Relaxed structures: Ti2Ta2C3

In Ti2Ta2C3, a fraction x of the Ta atoms was replaced by Mo. Every composition used one cell of 14 atoms with 4 of these sites, and the atoms and the lattice relaxed.

Ti2Ta2C3 (P-1), relaxed in r2SCAN:
{"group": "P-1", "cell": {"a": 3.117, "b": 5.326, "c": 5.413, "alpha": 101.22, "beta": 106.73, "gamma": 90.01}, "sites": [["C", "1a", 0, 0, 0], ["C", "2i", 0.2496, 0.7476, 0.4993], ["Ta", "2i", 0.377, 0.1184, 0.754], ["Ti", "2i", 0.1376, 0.3662, 0.275]]}

Ti2Ta2C3 (P-1), relaxed in PBEsol:
{"group": "P-1", "cell": {"a": 3.099, "b": 5.292, "c": 5.38, "alpha": 101.22, "beta": 106.74, "gamma": 90.0}, "sites": [["C", "1a", 0, 0, 0], ["C", "2i", 0.2497, 0.747, 0.4993], ["Ta", "2i", 0.3769, 0.1194, 0.754], ["Ti", "2i", 0.1373, 0.3661, 0.2745]]}

Ti2Ta2C3 (P-1), relaxed in HSE06:
{"group": "P-1", "cell": {"a": 3.106, "b": 5.301, "c": 5.402, "alpha": 101.64, "beta": 106.7, "gamma": 90.01}, "sites": [["C", "1a", 0, 0, 0], ["C", "2i", 0.2494, 0.7466, 0.4988], ["Ta", "2i", 0.3776, 0.1202, 0.755], ["Ti", "2i", 0.1382, 0.3641, 0.2764]]}

Ti4Ta3MoC6 (P1), relaxed in PBEsol:
14
Lattice="5.1104 1.5404 0.0114 -1.0409 3.0806 5.1887 -1.041 -3.0805 5.1886" pbc="T T T"
C -0.003 -0.007 0.012
C 2.289 1.532 1.326
Ti 1.008 -0.007 1.917
Ti 3.072 1.539 3.283
C 1.784 0 3.881
Ta 0.342 -1.542 4.595
Ta 0.342 1.542 4.589
C -1.041 0.007 5.196
Ta 2.678 0 5.811
Mo 2.672 3.081 5.763
C 1.248 1.55 6.512
Ti -0.033 0.007 7.106
Ti 2.03 1.542 8.472
C 0.742 0 9.058

Ti4Ta3MoC6 (P1), relaxed in HSE06:
14
Lattice="5.1295 1.5429 -0.0032 -1.0593 3.0845 5.1983 -1.0601 -3.0845 5.1982" pbc="T T T"
C 2.292 1.535 1.325
Ti 1.014 -0.008 1.91
Ti 3.066 1.544 3.284
C 1.78 0 3.876
Ta 0.326 -1.545 4.607
Ta 0.328 1.545 4.601
C -1.057 0.005 5.202
C -1.06 3.078 5.207
Ta 2.674 0 5.807
Mo 2.672 3.084 5.759
C 1.232 1.55 6.522
Ti -0.045 0.008 7.11
Ti 2.003 1.543 8.483
C 0.717 0 9.062

Ti2TaMoC3 (P-1), relaxed in PBEsol:
{"group": "P-1", "cell": {"a": 5.29, "b": 6.111, "c": 6.115, "alpha": 60.23, "beta": 89.37, "gamma": 72.44}, "sites": [["C", "1a", 0, 0, 0], ["C", "1g", 0, 0.5, 0.5], ["C", "2i", 0.4987, 0.4998, 0.2465], ["C", "2i", 0.4994, 0.9952, 0.7488], ["Mo", "2i", 0.252, 0.2403, 0.867], ["Ta", "2i", 0.2489, 0.7467, 0.3698], ["Ti", "2i", 0.2684, 0.2492, 0.3811], ["Ti", "2i", 0.269, 0.7463, 0.8837]]}

Ti2TaMoC3 (P-1), relaxed in HSE06:
{"group": "P-1", "cell": {"a": 5.301, "b": 6.125, "c": 6.13, "alpha": 60.18, "beta": 89.09, "gamma": 72.16}, "sites": [["C", "1a", 0, 0, 0], ["C", "1g", 0, 0.5, 0.5], ["C", "2i", 0.499, 0.4988, 0.2463], ["C", "2i", 0.4997, 0.9948, 0.7484], ["Mo", "2i", 0.2505, 0.2401, 0.8653], ["Ta", "2i", 0.2492, 0.7463, 0.3686], ["Ti", "2i", 0.2698, 0.2491, 0.382], ["Ti", "2i", 0.2705, 0.7464, 0.8848]]}

Ti4TaMo3C6 (P1), relaxed in PBEsol:
14
Lattice="5.0107 1.5301 0.0367 -0.9959 3.0617 5.1847 -0.9952 -3.0609 5.1844" pbc="T T T"
C 2.254 1.528 1.349
Ti 0.968 -0.001 1.933
Ti 3.051 1.521 3.293
C 1.768 -0.009 3.872
Mo 0.382 -1.531 4.649
Ta 0.37 1.53 4.605
C 4.011 -1.523 5.228
C 4.006 1.523 5.237
Mo 2.646 -0.001 5.77
Mo 2.634 3.065 5.77
C 1.254 1.533 6.527
Ti -0.021 0.001 7.114
Ti 2.052 1.54 8.477
C 0.773 0.01 9.054

Ti4TaMo3C6 (P1), relaxed in HSE06:
14
Lattice="5.0135 1.5339 0.0217 -1.0125 3.0706 5.1929 -1.0112 -3.0692 5.1924" pbc="T T T"
C 2.251 1.531 1.348
Ti 0.967 -0.002 1.928
Ti 3.033 1.524 3.293
C 1.756 -0.009 3.859
Ta 0.358 1.534 4.619
Mo 0.36 -1.536 4.668
C -1.013 -3.064 5.198
C 3.992 1.531 5.231
Mo 2.641 -0.003 5.755
Mo 2.625 3.077 5.758
C 1.236 1.538 6.535
Ti -0.036 0.001 7.116
Ti 2.015 1.546 8.488
C 0.745 0.009 9.051

Ti2Mo2C3 (P-1), relaxed in r2SCAN:
{"group": "P-1", "cell": {"a": 3.066, "b": 5.233, "c": 5.31, "alpha": 80.31, "beta": 90.0, "gamma": 72.97}, "sites": [["C", "1a", 0, 0, 0], ["C", "2i", 0.2505, 0.4991, 0.7426], ["Mo", "2i", 0.3721, 0.2547, 0.1052], ["Ti", "2i", 0.1324, 0.7354, 0.3707]]}

Ti2Mo2C3 (P-1), relaxed in PBEsol:
{"group": "P-1", "cell": {"a": 3.041, "b": 5.199, "c": 5.274, "alpha": 99.62, "beta": 90.0, "gamma": 107.0}, "sites": [["C", "1a", 0, 0, 0], ["C", "2i", 0.2503, 0.5003, 0.7427], ["Mo", "2i", 0.3718, 0.7443, 0.1066], ["Ti", "2i", 0.1319, 0.2637, 0.3707]]}

Ti2Mo2C3 (P-1), relaxed in HSE06:
{"group": "P-1", "cell": {"a": 3.047, "b": 5.191, "c": 5.289, "alpha": 80.1, "beta": 89.98, "gamma": 72.95}, "sites": [["C", "1a", 0, 0, 0], ["C", "2i", 0.2501, 0.4999, 0.7415], ["Mo", "2i", 0.372, 0.2551, 0.104], ["Ti", "2i", 0.1323, 0.7356, 0.3699]]}
